Relaxed structures: InAlSb2

In InAlSb2, one Sb atom in 18 (site 3 of 6) was replaced by P or Se. All runs used one cell of 36 atoms, in which the atoms and the lattice relaxed.

InAlSb2 (P3m1), relaxed in PBEsol (VASP):
{"group": "P3m1", "cell": {"a": 4.483, "c": 21.967}, "sites": [["Al", "1a", 0, 0, 0.998], ["Al", "1b", "1/3", "2/3", 0.3313], ["Al", "1b", "1/3", "2/3", 0.8384], ["In", "1a", 0, 0, 0.4969], ["In", "1c", "2/3", "1/3", 0.1636], ["In", "1c", "2/3", "1/3", 0.671], ["Sb", "1a", 0, 0, 0.3684], ["Sb", "1a", 0, 0, 0.8761], ["Sb", "1b", "1/3", "2/3", 0.2102], ["Sb", "1b", "1/3", "2/3", 0.7173], ["Sb", "1c", "2/3", "1/3", 0.0353], ["Sb", "1c", "2/3", "1/3", 0.5433]]}

P substituting for Sb (site 3 of 6) in InAlSb2 (P3m1), 1 in 18, relaxed in PBEsol (VASP):
{"group": "P31m", "cell": {"a": 7.72, "c": 21.835}, "sites": [["Al", "3c", 0, 0.3337, 0.0028], ["Al", "3c", 0, 0.6657, 0.6663], ["Al", "3c", 0, 0.6697, 0.1639], ["In", "1a", 0, 0, 0.3396], ["In", "1a", 0, 0, 0.8352], ["In", "2b", "1/3", "2/3", 0.3295], ["In", "2b", "1/3", "2/3", 0.836], ["In", "3c", 0, 0.3113, 0.4989], ["P", "1a", 0, 0, 0.4576], ["Sb", "1a", 0, 0, 0.9646], ["Sb", "2b", "1/3", "2/3", 0.4572], ["Sb", "2b", "1/3", "2/3", 0.9647], ["Sb", "3c", 0, 0.3308, 0.6283], ["Sb", "3c", 0, 0.3353, 0.1254], ["Sb", "3c", 0, 0.6656, 0.7882], ["Sb", "3c", 0, 0.6726, 0.2856]]}

Se substituting for Sb (site 3 of 6) in InAlSb2 (P3m1), 1 in 18, relaxed in PBEsol (VASP):
{"group": "P31m", "cell": {"a": 7.78, "c": 21.891}, "sites": [["Al", "3c", 0, 0.3333, 0.002], ["Al", "3c", 0, 0.6652, 0.668], ["Al", "3c", 0, 0.6683, 0.1613], ["In", "1a", 0, 0, 0.3311], ["In", "1a", 0, 0, 0.836], ["In", "2b", "1/3", "2/3", 0.3277], ["In", "2b", "1/3", "2/3", 0.8365], ["In", "3c", 0, 0.3284, 0.5028], ["Sb", "1a", 0, 0, 0.9651], ["Sb", "2b", "1/3", "2/3", 0.4558], ["Sb", "2b", "1/3", "2/3", 0.9652], ["Sb", "3c", 0, 0.3308, 0.6315], ["Sb", "3c", 0, 0.334, 0.1246], ["Sb", "3c", 0, 0.6658, 0.7895], ["Sb", "3c", 0, 0.6679, 0.2834], ["Se", "1a", 0, 0, 0.4577]]}
